Relaxed structures: As2S3

Biaxial strain was applied to As2S3 in the (001) plane. Positive strain is tensile. The atoms and the rest of the lattice relaxed, so that the only stress is the imposed one.

As2S3 (P-1), relaxed in HSE06+D3 (VASP):
{"group": "P-1", "cell": {"a": 5.794, "b": 8.853, "c": 10.597, "alpha": 78.46, "beta": 75.32, "gamma": 89.98}, "sites": [["As", "2i", 0.0641, 0.1346, 0.3276], ["As", "2i", 0.1804, 0.8232, 0.1671], ["As", "2i", 0.3702, 0.6789, 0.8306], ["As", "2i", 0.399, 0.3645, 0.6743], ["S", "2i", 0.0699, 0.2738, 0.6308], ["S", "2i", 0.1018, 0.075, 0.1257], ["S", "2i", 0.2484, 0.3729, 0.2519], ["S", "2i", 0.2493, 0.4276, 0.8748], ["S", "2i", 0.3054, 0.775, 0.6286], ["S", "2i", 0.4887, 0.8736, 0.2477]]}

As2S3 (P-1), relaxed in rev-vdW-DF2 (VASP):
{"group": "P-1", "cell": {"a": 5.821, "b": 8.614, "c": 10.111, "alpha": 78.59, "beta": 77.73, "gamma": 89.69}, "sites": [["As", "2i", 0.0508, 0.1341, 0.338], ["As", "2i", 0.1716, 0.82, 0.1602], ["As", "2i", 0.4011, 0.3664, 0.6706], ["As", "2i", 0.4027, 0.6871, 0.8345], ["S", "2i", 0.0601, 0.2771, 0.6234], ["S", "2i", 0.0778, 0.0821, 0.1196], ["S", "2i", 0.2274, 0.3843, 0.2568], ["S", "2i", 0.2668, 0.4272, 0.8865], ["S", "2i", 0.3256, 0.7764, 0.6175], ["S", "2i", 0.4861, 0.8846, 0.2437]]}

As2S3 (P-1), -1% biaxial strain in the (001) plane, relaxed in HSE06+D3 (VASP):
{"group": "P-1", "cell": {"a": 5.741, "b": 8.768, "c": 10.602, "alpha": 78.5, "beta": 75.41, "gamma": 90.0}, "sites": [["As", "2i", 0.072, 0.632, 0.3281], ["As", "2i", 0.1913, 0.3194, 0.1684], ["As", "2i", 0.3621, 0.1818, 0.8309], ["As", "2i", 0.3895, 0.8679, 0.6731], ["S", "2i", 0.0577, 0.7773, 0.6287], ["S", "2i", 0.1093, 0.5726, 0.1261], ["S", "2i", 0.2377, 0.9289, 0.8744], ["S", "2i", 0.2545, 0.8729, 0.2509], ["S", "2i", 0.3015, 0.2781, 0.628], ["S", "2i", 0.4987, 0.6269, 0.7516]]}

As2S3 (P-1), -1% biaxial strain in the (001) plane, relaxed in rev-vdW-DF2 (VASP):
{"group": "P-1", "cell": {"a": 5.762, "b": 8.528, "c": 10.123, "alpha": 78.76, "beta": 77.93, "gamma": 89.7}, "sites": [["As", "2i", 0.049, 0.1321, 0.3391], ["As", "2i", 0.1716, 0.8171, 0.1607], ["As", "2i", 0.4017, 0.3688, 0.6697], ["As", "2i", 0.4058, 0.6902, 0.8342], ["S", "2i", 0.0572, 0.2788, 0.6222], ["S", "2i", 0.0756, 0.0813, 0.1203], ["S", "2i", 0.2232, 0.385, 0.2566], ["S", "2i", 0.2661, 0.4287, 0.8859], ["S", "2i", 0.3314, 0.7786, 0.6165], ["S", "2i", 0.4886, 0.885, 0.2434]]}

As2S3 (P-1), -1% biaxial strain in the (001) plane, relaxed in r2SCAN+D3(BJ) (VASP):
{"group": "P-1", "cell": {"a": 5.703, "b": 8.709, "c": 10.346, "alpha": 102.04, "beta": 105.34, "gamma": 90.01}, "sites": [["As", "2i", 0.0719, 0.6347, 0.6691], ["As", "2i", 0.2061, 0.3233, 0.8357], ["As", "2i", 0.3599, 0.178, 0.1654], ["As", "2i", 0.3842, 0.8644, 0.3298], ["S", "2i", 0.0472, 0.7784, 0.3762], ["S", "2i", 0.1164, 0.5781, 0.8794], ["S", "2i", 0.2264, 0.9233, 0.1207], ["S", "2i", 0.2529, 0.8809, 0.7506], ["S", "2i", 0.3096, 0.2791, 0.3771], ["S", "2i", 0.4851, 0.6183, 0.2466]]}

As2S3 (P-1), +1% biaxial strain in the (001) plane, relaxed in HSE06+D3 (VASP):
{"group": "P-1", "cell": {"a": 5.849, "b": 8.945, "c": 10.559, "alpha": 101.6, "beta": 104.6, "gamma": 90.01}, "sites": [["As", "2i", 0.0533, 0.1371, 0.6733], ["As", "2i", 0.1651, 0.8253, 0.833], ["As", "2i", 0.3808, 0.6757, 0.1683], ["As", "2i", 0.4123, 0.3627, 0.3252], ["S", "2i", 0.0864, 0.2715, 0.3686], ["S", "2i", 0.0896, 0.0752, 0.8747], ["S", "2i", 0.2394, 0.3724, 0.7491], ["S", "2i", 0.2646, 0.4262, 0.1244], ["S", "2i", 0.3121, 0.7722, 0.37], ["S", "2i", 0.4716, 0.8726, 0.7516]]}

As2S3 (P-1), +1% biaxial strain in the (001) plane, relaxed in rev-vdW-DF2 (VASP):
{"group": "P-1", "cell": {"a": 5.878, "b": 8.7, "c": 10.075, "alpha": 78.37, "beta": 77.88, "gamma": 89.7}, "sites": [["As", "2i", 0.0561, 0.1357, 0.3375], ["As", "2i", 0.1744, 0.8237, 0.1586], ["As", "2i", 0.3963, 0.3635, 0.6719], ["As", "2i", 0.3981, 0.6843, 0.8344], ["S", "2i", 0.0576, 0.2753, 0.6253], ["S", "2i", 0.0824, 0.0837, 0.1187], ["S", "2i", 0.2343, 0.3833, 0.2582], ["S", "2i", 0.2659, 0.4261, 0.8873], ["S", "2i", 0.316, 0.7745, 0.6181], ["S", "2i", 0.488, 0.885, 0.2425]]}

As2S3 (P-1), +1% biaxial strain in the (001) plane, relaxed in r2SCAN+D3(BJ) (VASP):
{"group": "P-1", "cell": {"a": 5.811, "b": 8.884, "c": 10.273, "alpha": 102.2, "beta": 104.59, "gamma": 90.01}, "sites": [["As", "2i", 0.055, 0.1391, 0.6698], ["As", "2i", 0.178, 0.8279, 0.8366], ["As", "2i", 0.381, 0.6732, 0.1642], ["As", "2i", 0.4039, 0.3612, 0.3277], ["S", "2i", 0.072, 0.2749, 0.3737], ["S", "2i", 0.093, 0.0794, 0.8789], ["S", "2i", 0.2378, 0.3796, 0.75], ["S", "2i", 0.2558, 0.4217, 0.1185], ["S", "2i", 0.3172, 0.7738, 0.3748], ["S", "2i", 0.4863, 0.8796, 0.7532]]}

As2S3 (P-1), +2% biaxial strain in the (001) plane, relaxed in HSE06+D3 (VASP):
{"group": "P-1", "cell": {"a": 5.904, "b": 9.034, "c": 10.506, "alpha": 101.68, "beta": 103.99, "gamma": 90.02}, "sites": [["As", "2i", 0.0773, 0.1394, 0.6738], ["As", "2i", 0.1818, 0.8292, 0.8342], ["As", "2i", 0.3596, 0.6728, 0.168], ["As", "2i", 0.3907, 0.3593, 0.3237], ["S", "2i", 0.0671, 0.2682, 0.3669], ["S", "2i", 0.1092, 0.0774, 0.8754], ["S", "2i", 0.2491, 0.4247, 0.1236], ["S", "2i", 0.2644, 0.3718, 0.7477], ["S", "2i", 0.2825, 0.7683, 0.3689], ["S", "2i", 0.4893, 0.8733, 0.7528]]}

As2S3 (P-1), +2% biaxial strain in the (001) plane, relaxed in rev-vdW-DF2 (VASP):
{"group": "P-1", "cell": {"a": 5.936, "b": 8.786, "c": 10.021, "alpha": 78.2, "beta": 78.4, "gamma": 89.7}, "sites": [["As", "2i", 0.0674, 0.1365, 0.3377], ["As", "2i", 0.1814, 0.8277, 0.1566], ["As", "2i", 0.3855, 0.3607, 0.6735], ["As", "2i", 0.3899, 0.6824, 0.8339], ["S", "2i", 0.0487, 0.2735, 0.6277], ["S", "2i", 0.0912, 0.0857, 0.1177], ["S", "2i", 0.2467, 0.3813, 0.2615], ["S", "2i", 0.2625, 0.4256, 0.8884], ["S", "2i", 0.2993, 0.7724, 0.6184], ["S", "2i", 0.4949, 0.8851, 0.2414]]}

As2S3 (P-1), +2% biaxial strain in the (001) plane, relaxed in r2SCAN+D3(BJ) (VASP):
{"group": "P-1", "cell": {"a": 5.866, "b": 8.972, "c": 10.187, "alpha": 102.47, "beta": 103.43, "gamma": 90.02}, "sites": [["As", "2i", 0.0743, 0.1392, 0.6692], ["As", "2i", 0.1894, 0.8322, 0.8394], ["As", "2i", 0.3683, 0.6721, 0.1652], ["As", "2i", 0.3851, 0.358, 0.3257], ["S", "2i", 0.0537, 0.2724, 0.3708], ["S", "2i", 0.1059, 0.082, 0.8799], ["S", "2i", 0.2473, 0.4223, 0.1179], ["S", "2i", 0.2564, 0.3772, 0.746], ["S", "2i", 0.292, 0.7729, 0.3751], ["S", "2i", 0.4992, 0.1199, 0.2436]]}

As2S3 (P-1), +2% biaxial strain in the (001) plane, other dimensions held, relaxed in HSE06+D3 (VASP):
{"group": "P-1", "cell": {"a": 5.909, "b": 9.034, "c": 10.634, "alpha": 101.61, "beta": 105.32, "gamma": 90.02}, "sites": [["As", "2i", 0.0519, 0.1391, 0.6749], ["As", "2i", 0.1627, 0.8271, 0.8324], ["As", "2i", 0.3782, 0.6731, 0.168], ["As", "2i", 0.4165, 0.3612, 0.3245], ["S", "2i", 0.0926, 0.0754, 0.8746], ["S", "2i", 0.0954, 0.2691, 0.3672], ["S", "2i", 0.2419, 0.3715, 0.7496], ["S", "2i", 0.2667, 0.425, 0.1247], ["S", "2i", 0.3099, 0.7693, 0.3677], ["S", "2i", 0.4647, 0.8712, 0.7502]]}

As2S3 (P-1), +2% biaxial strain in the (001) plane, other dimensions held, relaxed in rev-vdW-DF2 (VASP):
{"group": "P-1", "cell": {"a": 5.936, "b": 8.786, "c": 10.132, "alpha": 78.39, "beta": 77.38, "gamma": 89.7}, "sites": [["As", "2i", 0.0567, 0.1376, 0.3356], ["As", "2i", 0.1735, 0.8257, 0.159], ["As", "2i", 0.3941, 0.6812, 0.8346], ["As", "2i", 0.3981, 0.3615, 0.6727], ["S", "2i", 0.0635, 0.2728, 0.6269], ["S", "2i", 0.0851, 0.0837, 0.1185], ["S", "2i", 0.2381, 0.3821, 0.2578], ["S", "2i", 0.2672, 0.4243, 0.8871], ["S", "2i", 0.3114, 0.7712, 0.6202], ["S", "2i", 0.4831, 0.884, 0.244]]}

As2S3 (P-1), +2% biaxial strain in the (001) plane, other dimensions held, relaxed in r2SCAN+D3(BJ) (VASP):
{"group": "P-1", "cell": {"a": 5.87, "b": 8.972, "c": 10.331, "alpha": 102.34, "beta": 105.03, "gamma": 90.01}, "sites": [["As", "2i", 0.0538, 0.1408, 0.6716], ["As", "2i", 0.1749, 0.8298, 0.8362], ["As", "2i", 0.3793, 0.6704, 0.1637], ["As", "2i", 0.4073, 0.3598, 0.3269], ["S", "2i", 0.0797, 0.2728, 0.3723], ["S", "2i", 0.094, 0.0797, 0.879], ["S", "2i", 0.2398, 0.3785, 0.7509], ["S", "2i", 0.2584, 0.4204, 0.1189], ["S", "2i", 0.3147, 0.7717, 0.3726], ["S", "2i", 0.4797, 0.8783, 0.7522]]}
